Crystal record: Ta2W3S10 (Cm)

The starting structure is that of WS2 (R3m), with 2/5 of the W replaced by Ta in one ordered arrangement.

Method
We optimised the atoms and lattice with plane-wave r2SCAN+D3(BJ) in our DFT code, keeping the symmetry. We then ran the hybrid HSE06+D3(BJ) (our DFT code) on the result. For comparison we relaxed it with rVV10 (our DFT code).

Computing times, on virtual CPUs of a shared Intel Xeon server
Method | k-points | One run
r2SCAN+D3(BJ) (our DFT code) | 10×10×10 | 3.5 min on 16 CPUs
r2SCAN+D3(BJ) (VASP) | 10×10×10 | not given
rVV10 (our DFT code) | 10×10×10 | 5.5 min on 12 CPUs
r2SCAN-L (VASP) | 10×10×10 | not given
r2SCAN (our DFT code) | 10×10×10 | 6.1 min on 4 CPUs
HSE06+D3(BJ) (our DFT code) | 10×10×10 | 10 min on 16 CPUs
One run is the wall time to compute the 15-atom cell from scratch, at fixed geometry with those k-points, plus any analysis of its bands, orbitals and charges, which differs between methods.

The formation energy's elemental references include the S8 molecule. HSE06+D3(BJ) tends to make a metal's bands too wide and its moments too large, so a GGA is often nearer to measurement. The density of states is a broadened average over interpolated bands, and can be 20% or more from the value at the Fermi level itself. The k-mesh alone can make changes of about 3% in the density of states, so its trend here is hardly resolved.

Structure
data_Ta2W3S10
_symmetry_space_group_name_H-M 'Cm'
_symmetry_Int_Tables_number 8
_cell_length_a 12.286
_cell_length_b 3.239
_cell_length_c 14.436
_cell_angle_alpha 90
_cell_angle_beta 106.07
_cell_angle_gamma 90
loop_
_atom_site_label
_atom_site_fract_x
_atom_site_fract_y
_atom_site_fract_z
S1 0.1854 0 0.1125
S2 0.9458 0 0.1469
S3 0.7856 0 0.3172
S4 0.5505 0 0.3512
S5 0.3871 0 0.515
S6 0.1476 0 0.5496
S7 0.9875 0 0.7196
S8 0.7517 0 0.7535
S9 0.5861 0 0.9169
S10 0.3496 0 0.9505
Ta1 0.5992 0 0.1972
Ta2 0.8007 0 0.5991
W1 0.2015 0 0.401
W2 0.4026 0 0.8028
W3 0 0 0.9983

Properties
Formation energy (eV/atom): r2SCAN+D3(BJ) gives −1.107, rVV10 gives −0.997
Volume per atom (Å³): r2SCAN+D3(BJ) gives 18.40, rVV10 gives 19.03
Density of states within 0.4 eV of E_F (states/eV per atom): r2SCAN+D3(BJ) gives 0.30, HSE06+D3(BJ) gives 0.23, rVV10 gives 0.35

It has no band gap in r2SCAN+D3(BJ), and the states at the Fermi level are mainly W d, Ta d and S p. It has none in HSE06+D3(BJ) either.